Relaxed structures: Sc3Ru2Cu

The amount of Ni in Sc3Ru2Cu was varied, by putting it in place of one Ru atom in cells of 24 and 12 atoms. In each cell the atoms and the lattice relaxed.

Sc3Ru2Cu (P4/mmm), relaxed in HSE06:
{"group": "P4/mmm", "cell": {"a": 3.243, "c": 9.495}, "sites": [["Cu", "1d", 0.5, 0.5, 0.5], ["Ru", "2h", 0.5, 0.5, 0.1716], ["Sc", "1a", 0, 0, 0], ["Sc", "2g", 0, 0, 0.3225]]}

Ni substituting for Ru in Sc3Ru2Cu (P4/mmm), 12.5% Ni, relaxed in r2SCAN:
{"group": "I4mm", "cell": {"a": 6.444, "c": 19.047}, "sites": [["Cu", "2a", 0, 0, 0.5014], ["Cu", "2a", 0, 0, 0.9991], ["Cu", "4b", 0, 0.5, 0.4999], ["Ni", "2a", 0, 0, 0.3327], ["Ru", "2a", 0, 0, 0.1651], ["Ru", "2a", 0, 0, 0.6652], ["Ru", "2a", 0, 0, 0.8362], ["Ru", "4b", 0, 0.5, 0.1648], ["Ru", "4b", 0, 0.5, 0.3358], ["Sc", "8c", 0.2492, 0.2492, 0.7495], ["Sc", "8c", 0.2497, 0.2497, 0.0871], ["Sc", "8c", 0.25, 0.25, 0.9131]]}

Ni substituting for Ru in Sc3Ru2Cu (P4/mmm), 12.5% Ni, relaxed in PBEsol:
{"group": "I4mm", "cell": {"a": 6.381, "c": 18.935}, "sites": [["Cu", "2a", 0, 0, 0.5017], ["Cu", "2a", 0, 0, 0.9989], ["Cu", "4b", 0, 0.5, 0.4999], ["Ni", "2a", 0, 0, 0.3325], ["Ru", "2a", 0, 0, 0.1651], ["Ru", "2a", 0, 0, 0.6654], ["Ru", "2a", 0, 0, 0.8362], ["Ru", "4b", 0, 0.5, 0.165], ["Ru", "4b", 0, 0.5, 0.3358], ["Sc", "8c", 0.2493, 0.2493, 0.7495], ["Sc", "8c", 0.2497, 0.2497, 0.087], ["Sc", "8c", 0.2498, 0.2498, 0.4132]]}

Ni substituting for Ru in Sc3Ru2Cu (P4/mmm), 12.5% Ni, relaxed in HSE06:
{"group": "I4mm", "cell": {"a": 6.457, "c": 19.118}, "sites": [["Cu", "2a", 0, 0, 0.5021], ["Cu", "2a", 0, 0, 0.9991], ["Cu", "4b", 0, 0.5, 0.4998], ["Ni", "2a", 0, 0, 0.3321], ["Ru", "2a", 0, 0, 0.1653], ["Ru", "2a", 0, 0, 0.6656], ["Ru", "2a", 0, 0, 0.8358], ["Ru", "4b", 0, 0.5, 0.1652], ["Ru", "4b", 0, 0.5, 0.3356], ["Sc", "8c", 0.2487, 0.2487, 0.7493], ["Sc", "8c", 0.2494, 0.2494, 0.9116], ["Sc", "8c", 0.2497, 0.2497, 0.0888]]}

Ni substituting for Ru in Sc3Ru2Cu (P4/mmm), 25% Ni, relaxed in r2SCAN:
12
Lattice="-3.1946 3.1946 0 -3.1946 -3.1946 0 3.1946 0 9.6719" pbc="T T T"
Ni -1.597 -1.597 1.596
Ru -1.597 1.597 1.649
Sc -3.195 0 3.146
Sc 0 0 3.146
Cu -1.597 1.597 4.815
Cu -1.597 -1.597 4.862
Sc -3.195 0 6.536
Sc 0 0 6.536
Ru -1.597 -1.597 8.055
Ru -1.597 1.597 8.06
Sc -3.195 0 9.652
Sc 0 0 9.652

Ni substituting for Ru in Sc3Ru2Cu (P4/mmm), 25% Ni, relaxed in PBEsol:
12
Lattice="-3.1667 3.1667 0 -3.1667 -3.1667 0 3.1667 0 9.5957" pbc="T T T"
Ni -1.583 -1.583 1.585
Ru -1.583 1.583 1.637
Sc -3.167 0 3.122
Sc 0 0 3.122
Cu -1.583 -1.583 4.822
Cu -1.583 1.583 4.778
Sc -3.167 0 6.48
Sc 0 0 6.48
Ru -1.583 -1.583 7.992
Ru -1.583 1.583 7.997
Sc -3.167 0 9.579
Sc 0 0 9.579

Ni substituting for Ru in Sc3Ru2Cu (P4/mmm), 25% Ni, relaxed in HSE06:
12
Lattice="-3.1943 3.1943 0 -3.1943 -3.1943 0 3.1943 0 9.7622" pbc="T T T"
Ni -1.597 -1.597 1.591
Ru -1.597 1.597 1.658
Sc -3.194 0 3.15
Sc 0 0 3.15
Cu -1.597 1.597 4.849
Cu -1.597 -1.597 4.931
Sc -3.194 0 6.631
Sc 0 0 6.631
Ru -1.597 -1.597 8.143
Ru -1.597 1.597 8.141
Sc -3.194 0 9.73
Sc 0 0 9.73
